Crystal record: Pt4Tl2P3I3 (P3m1)

The starting structure is that of Pt2TlTe3 (P-3m1), with Te replaced by equal parts of P and I in one ordered arrangement.

Method
The geometry is from PBEsol (VASP, 450 eV cutoff) under symmetry constraints. Values from the machine-learned potential PET-OMAD-S follow a separate relaxation.

Computing times, on virtual CPUs of a shared server
Method | k-points | One run
PBEsol (VASP) | 5×5×6 | 3.2 min on 2 CPUs
r2SCAN (VASP) | 5×5×6 | 3.6 min on 4 CPUs
PET-OMAD-S | n/a | under 1 s on 1 CPU
One run is the wall time to compute the 12-atom cell from scratch, at fixed geometry with those k-points, plus any analysis of its bands, orbitals and charges, which differs between methods.

The formation energy's elemental references include the I2 molecule and orthorhombic P.

Structure
data_Pt4Tl2P3I3
_symmetry_space_group_name_H-M 'P3m1'
_symmetry_Int_Tables_number 156
_cell_length_a 7.456
_cell_length_b 7.456
_cell_length_c 5.716
_cell_angle_alpha 90
_cell_angle_beta 90
_cell_angle_gamma 120
loop_
_atom_site_label
_atom_site_fract_x
_atom_site_fract_y
_atom_site_fract_z
P1 0.509 0.018 0.7662
I1 0.1677 0.3354 0.2475
Pt1 0.3333 0.6667 0.9289
Pt2 0.3682 0.1841 0.9799
Tl1 0 0 0.7031
Tl2 0.6667 0.3333 0.3873

Stability
At 0 K, PET-OMAD-S finds no imaginary vibration in a supercell of 24 atoms.

Properties
Method | Formation energy (eV/atom) | Volume per atom (Å³) | Bulk modulus (GPa)
PBEsol | −0.273 | 22.94 | n/a
PET-OMAD-S | −0.264 | 22.80 | 44

It has no band gap in PBEsol.